Relaxed structures: TiCuAl3

In TiCuAl3, a fraction x of the Cu atoms was replaced by Ag. Every composition used one cell of 15 atoms with 3 of these sites, and the atoms and the lattice relaxed.

TiCuAl3 (P3m1), relaxed in r2SCAN (VASP):
{"group": "P3m1", "cell": {"a": 4.166, "c": 5.453}, "sites": [["Al", "1a", 0, 0, 0.066], ["Al", "1b", "1/3", "2/3", 0.6067], ["Al", "1c", "2/3", "1/3", 0.3549], ["Cu", "1b", "1/3", "2/3", 0.1247], ["Ti", "1c", "2/3", "1/3", 0.8478]]}

Ti3Cu2AgAl9 (R3), relaxed in PBEsol (VASP):
{"group": "R3", "cell": {"a": 7.299, "c": 16.356}, "sites": [["Ag", "3a", 0, 0, 0.0483], ["Al", "3a", 0, 0, 0.2103], ["Al", "3a", 0, 0, 0.5369], ["Al", "3a", 0, 0, 0.8664], ["Al", "9b", 0.0015, 0.6588, 0.0179], ["Al", "9b", 0.0016, 0.3407, 0.1194], ["Cu", "3a", 0, 0, 0.3739], ["Cu", "3a", 0, 0, 0.7045], ["Ti", "9b", 0.0052, 0.3348, 0.616]]}

Ti3CuAg2Al9 (R3), relaxed in PBEsol (VASP):
{"group": "R3", "cell": {"a": 7.388, "c": 16.452}, "sites": [["Ag", "3a", 0, 0, 0.0487], ["Ag", "3a", 0, 0, 0.7116], ["Al", "3a", 0, 0, 0.2109], ["Al", "3a", 0, 0, 0.5342], ["Al", "3a", 0, 0, 0.8728], ["Al", "9b", 0.0077, 0.3409, 0.1201], ["Al", "9b", 0.0106, 0.6679, 0.0141], ["Cu", "3a", 0, 0, 0.3727], ["Ti", "9b", 0.0015, 0.3388, 0.2822]]}

TiAgAl3 (P3m1), relaxed in r2SCAN (VASP):
{"group": "P3m1", "cell": {"a": 4.331, "c": 5.548}, "sites": [["Ag", "1b", "1/3", "2/3", 0.1404], ["Al", "1a", 0, 0, 0.0313], ["Al", "1b", "1/3", "2/3", 0.6208], ["Al", "1c", "2/3", "1/3", 0.3628], ["Ti", "1c", "2/3", "1/3", 0.8447]]}

TiAgAl3 (P3m1), relaxed in PBEsol (VASP):
{"group": "P3m1", "cell": {"a": 4.314, "c": 5.517}, "sites": [["Ag", "1c", "2/3", "1/3", 0.8621], ["Al", "1a", 0, 0, 0.9696], ["Al", "1b", "1/3", "2/3", 0.6362], ["Al", "1c", "2/3", "1/3", 0.3787], ["Ti", "1b", "1/3", "2/3", 0.1534]]}
